Tetragonal Y2MnIrPb2 from first principles

This crystal was built from La2MnCoPb2 (P-4m2; itself made from LaFeSi by substitution) by replacing La by Y, then replacing Co by Ir.

We optimised the atoms and lattice with plane-wave PBEsol in VASP, keeping the symmetry. We then ran r2SCAN (our DFT code) on the result. For comparison we relaxed it with the machine-learned potential PET-OMat-S and RPBE (our DFT code).

Computing times, on virtual CPUs of a shared Intel Xeon (Granite Rapids) server
Method | k-points | One run
PBEsol (VASP) | 8×8×5 | not given
RPBE (our DFT code) | 8×8×5 | 2.3 min on 1 CPU
r2SCAN (our DFT code) | 8×8×5 | 2.6 min on 2 CPUs
PET-OMat-S | n/a | under 1 s on 1 CPU
One run is the wall time to compute the 6-atom cell from scratch, at fixed geometry with those k-points, plus any analysis of its bands, orbitals and charges, which differs between methods.

A machine-learned potential finds that this structure, once disturbed, distorts and gains at least 29 meV per atom. The density of states is a broadened average over interpolated bands, and can be 20% or more from the value at the Fermi level itself. The formation energy's elemental references include antiferromagnetic fcc Mn. The spins were started parallel, and another order may lie lower.

The crystal is tetragonal (P-4m2). Its primitive cell in fractional coordinates:
a, b, c = 4.404, 4.404, 7.049 Å; α, β, γ = 90°, 90°, 90°
Mn 0.5 0.5 0
Ir 0 0 0
Y 0.5 0 0.7092
Y 0 0.5 0.2908
Pb 0.5 0 0.2518
Pb 0 0.5 0.7482

Property | PBEsol | PET-OMat-S | r2SCAN | RPBE
Formation energy (eV/atom) | −0.306 | −0.327 | n/a | −0.299
Spin moment per atom (μB) | 0.62 | n/a | 0.69 | 0.67
Volume per atom (Å³) | 22.79 | 23.76 | n/a | 24.75
Bulk modulus (GPa) | n/a | 70 | n/a | n/a
Density of states at E_F (states/eV per atom) | 1.05 | n/a | 0.55 | 0.67

It has no band gap in PBEsol.

At 0 K, PET-OMat-S finds a vibration that is very soft or unstable.